Relaxed structures: Te

The outermost plane of Te on both faces of a (10-11) film of Te was replaced by S or Se. The film has 9 atoms in its cell. They relaxed, at the in-plane lattice that an earlier step gave it.

A (10-11) film of Te, about 10 Å thick, relaxed in PBEsol:
9
Lattice="4.3229 0 0 -2.1615 7.0281 0 0 0 19.757" pbc="T T F"
Te 0.914 3.888 6.85
Te -1.517 6.07 6.91
Te 2.771 1.632 6.988
Te 2.813 1.057 9.789
Te -1.316 5.767 9.878
Te 0.652 3.45 9.968
Te 0.609 2.875 12.769
Te -1.517 5.464 12.847
Te 3.076 0.618 12.907

A (10-11) film of Te, about 10 Å thick, with S for the outermost Te, relaxed in PBEsol:
9
Lattice="4.3229 0 0 -2.1615 7.0281 0 0 0 19.059" pbc="T T F"
S 1.749 3.21 6.629
S 2.648 1.441 7.083
S -1.304 4.757 7.059
Te 2.144 1.044 9.512
Te -0.017 3.462 9.547
Te 2.494 5.767 9.53
S 0.486 3.065 11.976
S -1.304 6.778 12
S 3.911 1.297 12.43

A (10-11) film of Te, about 10 Å thick, with Se for the outermost Te, relaxed in PBEsol:
9
Lattice="4.3229 0 0 -2.1615 7.0281 0 0 0 19.059" pbc="T T F"
Se 1.257 3.72 6.704
Se -1.562 5.526 6.723
Se 2.559 1.705 6.774
Te 2.736 1.044 9.301
Te -1.336 5.767 9.53
Te 0.575 3.463 9.758
Se 0.398 2.802 12.285
Se -1.562 6.009 12.336
Se 3.419 0.786 12.355
